Relaxed structures: CuInS2

The amount of Ga in CuInS2 was varied, by putting it in place of one In atom in cells of 40 and 16 atoms. In each cell the atoms and the lattice relaxed.

CuInS2 (I-42d), relaxed in r2SCAN+SOC (our DFT code):
{"group": "I-42d", "cell": {"a": 5.521, "c": 11.129}, "sites": [["Cu", "4a", 0, 0, 0], ["In", "4b", 0, 0, 0.5], ["S", "8d", 0.2217, 0.75, 0.125]]}

CuInS2 (I-42d), relaxed in HISS (our DFT code):
{"group": "I-42d", "cell": {"a": 5.528, "c": 11.137}, "sites": [["Cu", "4a", 0, 0, 0], ["In", "4b", 0, 0, 0.5], ["S", "8d", 0.2319, 0.75, 0.125]]}

Ga substituting for In in CuInS2 (I-42d), 10% Ga, relaxed in HSE06 (our DFT code):
{"group": "I-4", "cell": {"a": 12.367, "c": 11.13}, "sites": [["Cu", "2b", 0, 0, 0.5], ["Cu", "2d", 0, 0.5, 0.75], ["Cu", "8g", 0.0989, 0.1984, 0.2455], ["Cu", "8g", 0.1007, 0.7027, 0.9999], ["Ga", "2a", 0, 0, 0], ["In", "2c", 0, 0.5, 0.25], ["In", "8g", 0.0978, 0.7006, 0.4995], ["In", "8g", 0.0983, 0.1977, 0.7543], ["S", "8g", 0.0414, 0.3548, 0.8763], ["S", "8g", 0.0425, 0.8508, 0.1157], ["S", "8g", 0.0545, 0.8592, 0.626], ["S", "8g", 0.0608, 0.3448, 0.3731], ["S", "8g", 0.2442, 0.7522, 0.8733]]}

Ga substituting for In in CuInS2 (I-42d), 10% Ga, relaxed in PBEsol (our DFT code):
{"group": "I-4", "cell": {"a": 12.208, "c": 10.998}, "sites": [["Cu", "2b", 0, 0, 0.5], ["Cu", "2d", 0, 0.5, 0.75], ["Cu", "8g", 0.0988, 0.1979, 0.2456], ["Cu", "8g", 0.1008, 0.703, 0.0006], ["Ga", "2a", 0, 0, 0], ["In", "2c", 0, 0.5, 0.25], ["In", "8g", 0.0975, 0.7002, 0.4994], ["In", "8g", 0.0987, 0.198, 0.7541], ["S", "8g", 0.0363, 0.3571, 0.8765], ["S", "8g", 0.0401, 0.8465, 0.1158], ["S", "8g", 0.0566, 0.8635, 0.6258], ["S", "8g", 0.0658, 0.3423, 0.3727], ["S", "8g", 0.2394, 0.7548, 0.8738]]}

Ga substituting for In in CuInS2 (I-42d), 10% Ga, relaxed in r2SCAN (our DFT code):
{"group": "I-4", "cell": {"a": 12.295, "c": 11.08}, "sites": [["Cu", "2b", 0, 0, 0.5], ["Cu", "2d", 0, 0.5, 0.75], ["Cu", "8g", 0.0988, 0.198, 0.2454], ["Cu", "8g", 0.1007, 0.7031, 0.0003], ["Ga", "2a", 0, 0, 0], ["In", "2c", 0, 0.5, 0.25], ["In", "8g", 0.0975, 0.7004, 0.4994], ["In", "8g", 0.0986, 0.1978, 0.7543], ["S", "8g", 0.0383, 0.3563, 0.8764], ["S", "8g", 0.0408, 0.8484, 0.1155], ["S", "8g", 0.0558, 0.8619, 0.6259], ["S", "8g", 0.064, 0.3433, 0.3728], ["S", "8g", 0.2413, 0.7537, 0.8736]]}

Ga substituting for In in CuInS2 (I-42d), 10% Ga, relaxed in r2SCAN+SOC (our DFT code):
{"group": "I-4", "cell": {"a": 12.294, "c": 11.075}, "sites": [["Cu", "2b", 0, 0, 0.5], ["Cu", "2d", 0, 0.5, 0.75], ["Cu", "8g", 0.0988, 0.198, 0.2454], ["Cu", "8g", 0.1007, 0.7031, 0.0003], ["Ga", "2a", 0, 0, 0], ["In", "2c", 0, 0.5, 0.25], ["In", "8g", 0.0975, 0.7004, 0.4994], ["In", "8g", 0.0986, 0.1978, 0.7543], ["S", "8g", 0.0383, 0.3562, 0.8764], ["S", "8g", 0.0409, 0.8484, 0.1155], ["S", "8g", 0.0558, 0.8619, 0.6259], ["S", "8g", 0.064, 0.3433, 0.3728], ["S", "8g", 0.2414, 0.7537, 0.8736]]}

Ga substituting for In in CuInS2 (I-42d), 10% Ga, relaxed in HISS (our DFT code):
{"group": "I-4", "cell": {"a": 12.314, "c": 11.075}, "sites": [["Cu", "2b", 0, 0, 0.5], ["Cu", "2d", 0, 0.5, 0.75], ["Cu", "8g", 0.0988, 0.1985, 0.2455], ["Cu", "8g", 0.1007, 0.7027, 0.9997], ["Ga", "2a", 0, 0, 0], ["In", "2c", 0, 0.5, 0.25], ["In", "8g", 0.0979, 0.7006, 0.4995], ["In", "8g", 0.0983, 0.1976, 0.7543], ["S", "8g", 0.0426, 0.3543, 0.8763], ["S", "8g", 0.0431, 0.8519, 0.1157], ["S", "8g", 0.054, 0.858, 0.626], ["S", "8g", 0.0596, 0.3454, 0.3733], ["S", "8g", 0.2455, 0.7516, 0.8732]]}

Ga substituting for In in CuInS2 (I-42d), 25% Ga, relaxed in HSE06 (our DFT code) (doubtful):
16
Lattice="-2.7518 2.7507 -5.5162 2.7518 -2.7507 -5.5162 -5.5068 -5.5047 0" pbc="T T T"
Cu -5.506 -2.753 -8.253
In -2.753 -0.001 -8.267
S -4.047 -4.085 -6.993
S -1.378 -1.487 -6.864
In -5.464 -5.48 -5.517
In -0.045 -5.527 -5.517
Cu -2.798 -2.761 -5.517
Cu -8.214 -2.745 -5.517
S -3.996 -6.888 -4.131
S -6.906 -4.053 -4.076
S -1.512 -4.12 -4.131
S -4.106 -1.453 -4.076
Ga -5.506 -2.753 -2.771
Cu -2.753 -0.001 -2.771
S -4.214 -4.172 -1.477
S -1.376 -1.265 -1.347

Ga substituting for In in CuInS2 (I-42d), 25% Ga, relaxed in PBEsol (our DFT code):
16
Lattice="-2.714 2.713 -5.4601 2.714 -2.713 -5.4601 -5.4305 -5.4286 0" pbc="T T T"
Cu -5.43 -2.715 -8.168
In -2.715 -0.001 -8.187
S -3.996 -3.97 -6.921
S -1.364 -1.532 -6.797
In -5.4 -5.406 -5.461
In -0.032 -5.45 -5.461
Cu -8.093 -2.703 -5.461
Cu -2.767 -2.727 -5.461
S -3.883 -6.791 -4.093
S -1.549 -4.065 -4.093
S -3.983 -1.435 -4.028
S -1.446 1.434 -4.028
Ga -5.43 -2.715 -2.737
Cu -2.715 -0.001 -2.746
S -4.15 -4.173 -1.461
S -1.352 -1.182 -1.337

Ga substituting for In in CuInS2 (I-42d), 25% Ga, relaxed in r2SCAN (our DFT code):
16
Lattice="-2.7339 2.7328 -5.4962 2.7339 -2.7328 -5.4962 -5.4709 -5.4685 0" pbc="T T T"
Cu -5.47 -2.735 -8.221
In -2.735 -0.001 -8.24
S -4.021 -4.023 -6.97
S -1.372 -1.517 -6.84
In -0.038 -5.492 -5.497
In -5.434 -5.443 -5.497
Cu -8.154 -2.724 -5.497
Cu -2.786 -2.746 -5.497
S -3.934 -6.841 -4.118
S -1.538 -4.095 -4.118
S -6.9 -4.022 -4.056
S -4.04 -1.448 -4.056
Ga -5.47 -2.735 -2.757
Cu -2.735 -0.001 -2.763
S -4.186 -4.18 -1.474
S -1.363 -1.217 -1.343

Ga substituting for In in CuInS2 (I-42d), 25% Ga, relaxed in LDA (VASP):
16
Lattice="-2.6903 2.6894 -5.4118 2.6903 -2.6894 -5.4118 -5.3832 -5.3813 0" pbc="T T T"
Cu -5.383 -2.691 -8.095
In -2.691 -0.001 -8.115
S -3.961 -3.933 -6.861
S -1.352 -1.523 -6.737
In -5.354 -5.36 -5.412
In -0.031 -5.402 -5.412
Cu -8.019 -2.681 -5.413
Cu -2.746 -2.702 -5.413
S -3.845 -6.732 -4.057
S -1.54 -4.029 -4.057
S -3.946 -1.422 -3.991
S -1.436 1.421 -3.991
Ga -5.383 -2.691 -2.712
Cu -2.691 -0.001 -2.723
S -4.113 -4.139 -1.449
S -1.339 -1.167 -1.325

Ga substituting for In in CuInS2 (I-42d), 25% Ga, relaxed in r2SCAN+SOC (our DFT code):
16
Lattice="-2.7338 2.7326 -5.4945 2.7338 -2.7326 -5.4945 -5.4706 -5.4683 0" pbc="T T T"
Cu -5.47 -2.735 -8.218
In -2.735 -0.001 -8.238
S -4.021 -4.023 -6.968
S -1.372 -1.516 -6.838
In -0.038 -5.492 -5.496
In -5.434 -5.443 -5.496
Cu -8.154 -2.724 -5.496
Cu -2.786 -2.746 -5.496
S -3.935 -6.841 -4.117
S -1.538 -4.095 -4.117
S -6.899 -4.022 -4.054
S -4.04 -1.448 -4.054
Ga -5.47 -2.735 -2.756
Cu -2.735 -0.001 -2.762
S -4.185 -4.179 -1.473
S -1.363 -1.218 -1.343

Ga substituting for In in CuInS2 (I-42d), 25% Ga, relaxed in HISS (our DFT code):
16
Lattice="-2.7398 2.7381 -5.49 2.7398 -2.7381 -5.49 -5.4848 -5.4815 0" pbc="T T T"
Cu -5.483 -2.742 -8.212
In -2.741 -0.001 -8.227
S -4.029 -4.082 -6.959
S -1.371 -1.465 -6.83
In -5.439 -5.457 -5.492
In -0.048 -5.503 -5.492
Cu -2.783 -2.75 -5.491
Cu -8.184 -2.734 -5.491
S -3.995 -6.857 -4.108
S -1.492 -4.103 -4.108
S -6.862 -4.036 -4.059
S -4.105 -1.448 -4.059
Ga -5.483 -2.742 -2.759
Cu -2.741 -0.001 -2.762
S -4.198 -4.14 -1.469
S -1.372 -1.276 -1.34
